Relaxed structures: Mg

In pure Mg, a fraction x of the Mg atoms was replaced by Li. Every composition used one cell of 6 atoms, and the atoms and the lattice relaxed.

Mg (P63/mmc), relaxed in LDA (GPAW):
{"group": "P6_3/mmc", "cell": {"a": 3.137, "c": 5.053}, "sites": [["Mg", "2d", "1/3", "2/3", 0.75]]}

Mg (P63/mmc), relaxed in vdW-DF-C09 (SIESTA):
{"group": "P6_3/mmc", "cell": {"a": 3.188, "c": 5.127}, "sites": [["Mg", "2c", "1/3", "2/3", 0.25]]}

LiMg5 (P-62m), relaxed in PBE (VASP):
{"group": "P-62m", "cell": {"a": 5.504, "c": 5.077}, "sites": [["Li", "1a", 0, 0, 0], ["Mg", "2c", "1/3", "2/3", 0], ["Mg", "3g", 0, 0.6709, 0.5]]}

Li2Mg (I4/mmm), relaxed in PBE (VASP):
{"group": "I4/mmm", "cell": {"a": 3.432, "c": 10.198}, "sites": [["Li", "4e", 0, 0, 0.3273], ["Mg", "2a", 0, 0, 0]]}

Li2Mg (started in I4/mmm), relaxed in LDA (GPAW):
{"group": "Fmmm", "cell": {"a": 4.758, "b": 4.759, "c": 10.0}, "sites": [["Li", "8i", 0, 0, 0.1725], ["Mg", "4b", 0, 0, 0.5]]}

Li2Mg (I4/mmm), relaxed in vdW-DF-C09 (SIESTA):
{"group": "I4/mmm", "cell": {"a": 3.439, "c": 10.235}, "sites": [["Li", "4e", 0, 0, 0.3268], ["Mg", "2a", 0, 0, 0]]}

Li5Mg (P-62m), relaxed in PBE (VASP):
{"group": "P-62m", "cell": {"a": 5.276, "c": 5.017}, "sites": [["Li", "2c", "1/3", "2/3", 0], ["Li", "3g", 0, 0.6662, 0.5], ["Mg", "1a", 0, 0, 0]]}

Li (P63/mmc), relaxed in vdW-DF-C09 (SIESTA):
{"group": "P6_3/mmc", "cell": {"a": 3.053, "c": 5.041}, "sites": [["Li", "2c", "1/3", "2/3", 0.25]]}
